Ge2GaSbSe5 (R3m)

This crystal was modelled from Ge2BiSbTe5 (R3m; itself made from Ge2Bi2Te5 by substitution) by replacing Te by Se, then replacing Bi by Ga.

rVV10: plane-wave DFT (our DFT code), gave the structure
r2SCAN+rVV10: meta-GGA DFT (our DFT code), relaxed for itself

Computing times, on virtual CPUs of a shared AMD EPYC server
Method | k-points | One run
rVV10 (our DFT code) | 9×9×9 | 2.6 min on 1 CPU
r2SCAN+rVV10 (our DFT code) | 9×9×9 | 65 s on 2 CPUs
MVS (VASP) | 9×9×9 | not given
One run is the wall time to compute the 9-atom cell from scratch, at fixed geometry with those k-points, plus any analysis of its bands, orbitals and charges, which differs between methods.

The density of states is a broadened average over interpolated bands, and can be 20% or more from the value at the Fermi level itself. The geometry comes from the rVV10 functional, which tends to make lattice constants too large, by up to about 3%.

The crystal is trigonal (R3m). Its primitive cell in extended XYZ format, in Å:
9
Lattice="1.9836 3.4358 0 -1.9836 3.4358 0 0 -2.2905 16.7906" pbc="T T T"
Ge 0 4.581 12.478
Ge 0 2.291 8.771
Sb 0 0 4.823
Se 0 2.291 2.945
Se 0 0 10.135
Se 0 4.581 6.51
Se 0 4.581 16.685
Se 0 2.291 13.811
Ga 0 4.581 1.078

Formation energy (eV/atom): rVV10 gives −0.282, r2SCAN+rVV10 gives −0.284
Volume per atom (Å³): rVV10 gives 25.43, r2SCAN+rVV10 gives 23.99
Density of states at E_F (states/eV per atom): rVV10 gives 0.25, r2SCAN+rVV10 gives 0.23
Highest phonon at Γ (cm⁻¹): rVV10 gives 216, r2SCAN+rVV10 gives 241

It has no band gap in rVV10.

At 0 K, rVV10 finds it unstable, with imaginary vibration at the zone centre (down to 30i cm⁻¹).